Relaxed structures: LaOsSi3

Biaxial strain was applied to LaOsSi3 in the (001) plane. Positive strain is tensile. The atoms and the rest of the lattice relaxed, so that the only stress is the imposed one.

LaOsSi3 (I4mm), relaxed in rev-vdW-DF2 (VASP):
{"group": "I4mm", "cell": {"a": 4.287, "c": 9.991}, "sites": [["La", "2a", 0, 0, 0.0003], ["Os", "2a", 0, 0, 0.6562], ["Si", "2a", 0, 0, 0.4198], ["Si", "4b", 0, 0.5, 0.2625]]}

LaOsSi3 (I4mm), relaxed in SCAN (VASP):
{"group": "I4mm", "cell": {"a": 4.264, "c": 9.946}, "sites": [["La", "2a", 0, 0, 0.0007], ["Os", "2a", 0, 0, 0.6564], ["Si", "2a", 0, 0, 0.4201], ["Si", "4b", 0, 0.5, 0.2621]]}

LaOsSi3 (I4mm), relaxed in SCAN+rVV10 (VASP):
{"group": "I4mm", "cell": {"a": 4.258, "c": 9.933}, "sites": [["La", "2a", 0, 0, 0.0009], ["Os", "2a", 0, 0, 0.6562], ["Si", "2a", 0, 0, 0.4198], ["Si", "4b", 0, 0.5, 0.2622]]}

LaOsSi3 (I4mm), relaxed in optB88-vdW (CP2K):
{"group": "I4mm", "cell": {"a": 4.333, "c": 10.029}, "sites": [["La", "2a", 0, 0, 0.0002], ["Os", "2a", 0, 0, 0.6576], ["Si", "2a", 0, 0, 0.4218], ["Si", "4b", 0, 0.5, 0.2609]]}

LaOsSi3 (I4mm), -1% biaxial strain in the (001) plane, relaxed in r2SCAN (our DFT code):
{"group": "I4mm", "cell": {"a": 4.24, "c": 10.081}, "sites": [["La", "2a", 0, 0, 0.9986], ["Os", "2a", 0, 0, 0.6562], ["Si", "2a", 0, 0, 0.4216], ["Si", "4b", 0, 0.5, 0.2625]]}

LaOsSi3 (I4mm), -1% biaxial strain in the (001) plane, relaxed in PBEsol (our DFT code):
{"group": "I4mm", "cell": {"a": 4.204, "c": 10.03}, "sites": [["La", "2a", 0, 0, 0.9989], ["Os", "2a", 0, 0, 0.6553], ["Si", "2a", 0, 0, 0.4204], ["Si", "4b", 0, 0.5, 0.2633]]}

LaOsSi3 (I4mm), -1% biaxial strain in the (001) plane, relaxed in rev-vdW-DF2 (VASP):
{"group": "I4mm", "cell": {"a": 4.244, "c": 10.069}, "sites": [["La", "2a", 0, 0, 0.9995], ["Os", "2a", 0, 0, 0.6554], ["Si", "2a", 0, 0, 0.4202], ["Si", "4b", 0, 0.5, 0.2631]]}

LaOsSi3 (I4mm), -1% biaxial strain in the (001) plane, relaxed in SCAN (VASP):
{"group": "I4mm", "cell": {"a": 4.221, "c": 10.02}, "sites": [["La", "2a", 0, 0, 0.9999], ["Os", "2a", 0, 0, 0.6556], ["Si", "2a", 0, 0, 0.4203], ["Si", "4b", 0, 0.5, 0.2627]]}

LaOsSi3 (I4mm), -1% biaxial strain in the (001) plane, relaxed in SCAN+rVV10 (VASP):
{"group": "I4mm", "cell": {"a": 4.215, "c": 10.008}, "sites": [["La", "2a", 0, 0, 0.0001], ["Os", "2a", 0, 0, 0.6555], ["Si", "2a", 0, 0, 0.42], ["Si", "4b", 0, 0.5, 0.2629]]}

LaOsSi3 (I4mm), -1% biaxial strain in the (001) plane, relaxed in HSE06 (our DFT code):
{"group": "I4mm", "cell": {"a": 4.219, "c": 10.06}, "sites": [["La", "2a", 0, 0, 0.9981], ["Os", "2a", 0, 0, 0.6565], ["Si", "2a", 0, 0, 0.4226], ["Si", "4b", 0, 0.5, 0.2621]]}

LaOsSi3 (I4mm), -2% biaxial strain in the (001) plane, relaxed in r2SCAN (our DFT code):
{"group": "I4mm", "cell": {"a": 4.197, "c": 10.151}, "sites": [["La", "2a", 0, 0, 0.9979], ["Os", "2a", 0, 0, 0.6555], ["Si", "2a", 0, 0, 0.4216], ["Si", "4b", 0, 0.5, 0.2631]]}

LaOsSi3 (I4mm), -2% biaxial strain in the (001) plane, relaxed in PBEsol (our DFT code):
{"group": "I4mm", "cell": {"a": 4.162, "c": 10.105}, "sites": [["La", "2a", 0, 0, 0.9982], ["Os", "2a", 0, 0, 0.6545], ["Si", "2a", 0, 0, 0.4206], ["Si", "4b", 0, 0.5, 0.264]]}

LaOsSi3 (I4mm), -2% biaxial strain in the (001) plane, relaxed in rev-vdW-DF2 (VASP):
{"group": "I4mm", "cell": {"a": 4.201, "c": 10.145}, "sites": [["La", "2a", 0, 0, 0.9988], ["Os", "2a", 0, 0, 0.6546], ["Si", "2a", 0, 0, 0.4203], ["Si", "4b", 0, 0.5, 0.2638]]}

LaOsSi3 (I4mm), -2% biaxial strain in the (001) plane, relaxed in SCAN (VASP):
{"group": "I4mm", "cell": {"a": 4.178, "c": 10.091}, "sites": [["La", "2a", 0, 0, 0.9992], ["Os", "2a", 0, 0, 0.6549], ["Si", "2a", 0, 0, 0.4204], ["Si", "4b", 0, 0.5, 0.2634]]}

LaOsSi3 (I4mm), -2% biaxial strain in the (001) plane, relaxed in SCAN+rVV10 (VASP):
{"group": "I4mm", "cell": {"a": 4.173, "c": 10.08}, "sites": [["La", "2a", 0, 0, 0.9994], ["Os", "2a", 0, 0, 0.6547], ["Si", "2a", 0, 0, 0.4201], ["Si", "4b", 0, 0.5, 0.2635]]}

LaOsSi3 (I4mm), -2% biaxial strain in the (001) plane, relaxed in HSE06 (our DFT code):
{"group": "I4mm", "cell": {"a": 4.177, "c": 10.134}, "sites": [["La", "2a", 0, 0, 0.9972], ["Os", "2a", 0, 0, 0.6559], ["Si", "2a", 0, 0, 0.4229], ["Si", "4b", 0, 0.5, 0.2627]]}

LaOsSi3 (I4mm), -3% biaxial strain in the (001) plane, relaxed in r2SCAN (our DFT code):
{"group": "I4mm", "cell": {"a": 4.154, "c": 10.22}, "sites": [["La", "2a", 0, 0, 0.9974], ["Os", "2a", 0, 0, 0.6548], ["Si", "2a", 0, 0, 0.4215], ["Si", "4b", 0, 0.5, 0.2638]]}

LaOsSi3 (I4mm), -3% biaxial strain in the (001) plane, relaxed in PBEsol (our DFT code):
{"group": "I4mm", "cell": {"a": 4.119, "c": 10.179}, "sites": [["La", "2a", 0, 0, 0.9976], ["Os", "2a", 0, 0, 0.6538], ["Si", "2a", 0, 0, 0.4207], ["Si", "4b", 0, 0.5, 0.2646]]}

LaOsSi3 (I4mm), -3% biaxial strain in the (001) plane, relaxed in rev-vdW-DF2 (VASP):
{"group": "I4mm", "cell": {"a": 4.158, "c": 10.218}, "sites": [["La", "2a", 0, 0, 0.9982], ["Os", "2a", 0, 0, 0.6539], ["Si", "2a", 0, 0, 0.4204], ["Si", "4b", 0, 0.5, 0.2644]]}

LaOsSi3 (I4mm), -3% biaxial strain in the (001) plane, relaxed in SCAN (VASP):
{"group": "I4mm", "cell": {"a": 4.136, "c": 10.161}, "sites": [["La", "2a", 0, 0, 0.9988], ["Os", "2a", 0, 0, 0.6541], ["Si", "2a", 0, 0, 0.4203], ["Si", "4b", 0, 0.5, 0.2641]]}

LaOsSi3 (I4mm), -3% biaxial strain in the (001) plane, relaxed in SCAN+rVV10 (VASP):
{"group": "I4mm", "cell": {"a": 4.13, "c": 10.151}, "sites": [["La", "2a", 0, 0, 0.9989], ["Os", "2a", 0, 0, 0.6539], ["Si", "2a", 0, 0, 0.42], ["Si", "4b", 0, 0.5, 0.2642]]}

LaOsSi3 (I4mm), -3% biaxial strain in the (001) plane, relaxed in HSE06 (our DFT code):
{"group": "I4mm", "cell": {"a": 4.134, "c": 10.214}, "sites": [["La", "2a", 0, 0, 0.9963], ["Os", "2a", 0, 0, 0.6553], ["Si", "2a", 0, 0, 0.4232], ["Si", "4b", 0, 0.5, 0.2633]]}

LaOsSi3 (I4mm), -3% biaxial strain in the (001) plane, relaxed in optB88-vdW (CP2K):
{"group": "I4mm", "cell": {"a": 4.203, "c": 10.25}, "sites": [["La", "2a", 0, 0, 0.9981], ["Os", "2a", 0, 0, 0.6555], ["Si", "2a", 0, 0, 0.4221], ["Si", "4b", 0, 0.5, 0.2628]]}

LaOsSi3 (I4mm), -3% biaxial strain in the (001) plane, other dimensions held, relaxed in r2SCAN (our DFT code):
{"group": "I4mm", "cell": {"a": 4.154, "c": 10.009}, "sites": [["La", "2a", 0, 0, 0.9993], ["Os", "2a", 0, 0, 0.6544], ["Si", "2a", 0, 0, 0.4191], ["Si", "4b", 0, 0.5, 0.2642]]}

LaOsSi3 (I4mm), -3% biaxial strain in the (001) plane, other dimensions held, relaxed in PBEsol (our DFT code):
{"group": "I4mm", "cell": {"a": 4.119, "c": 9.951}, "sites": [["La", "2a", 0, 0, 0.9996], ["Os", "2a", 0, 0, 0.6534], ["Si", "2a", 0, 0, 0.4183], ["Si", "4b", 0, 0.5, 0.265]]}

LaOsSi3 (I4mm), -3% biaxial strain in the (001) plane, other dimensions held, relaxed in rev-vdW-DF2 (VASP):
{"group": "I4mm", "cell": {"a": 4.158, "c": 9.991}, "sites": [["La", "2a", 0, 0, 0.0002], ["Os", "2a", 0, 0, 0.6535], ["Si", "2a", 0, 0, 0.4178], ["Si", "4b", 0, 0.5, 0.2649]]}

LaOsSi3 (I4mm), -3% biaxial strain in the (001) plane, other dimensions held, relaxed in SCAN (VASP):
{"group": "I4mm", "cell": {"a": 4.136, "c": 9.946}, "sites": [["La", "2a", 0, 0, 0.0006], ["Os", "2a", 0, 0, 0.6538], ["Si", "2a", 0, 0, 0.418], ["Si", "4b", 0, 0.5, 0.2645]]}

LaOsSi3 (I4mm), -3% biaxial strain in the (001) plane, other dimensions held, relaxed in SCAN+rVV10 (VASP):
{"group": "I4mm", "cell": {"a": 4.13, "c": 9.933}, "sites": [["La", "2a", 0, 0, 0.0008], ["Os", "2a", 0, 0, 0.6536], ["Si", "2a", 0, 0, 0.4177], ["Si", "4b", 0, 0.5, 0.2646]]}

LaOsSi3 (I4mm), -3% biaxial strain in the (001) plane, other dimensions held, relaxed in HSE06 (our DFT code):
{"group": "I4mm", "cell": {"a": 4.134, "c": 9.989}, "sites": [["La", "2a", 0, 0, 0.9988], ["Os", "2a", 0, 0, 0.6548], ["Si", "2a", 0, 0, 0.4203], ["Si", "4b", 0, 0.5, 0.2637]]}
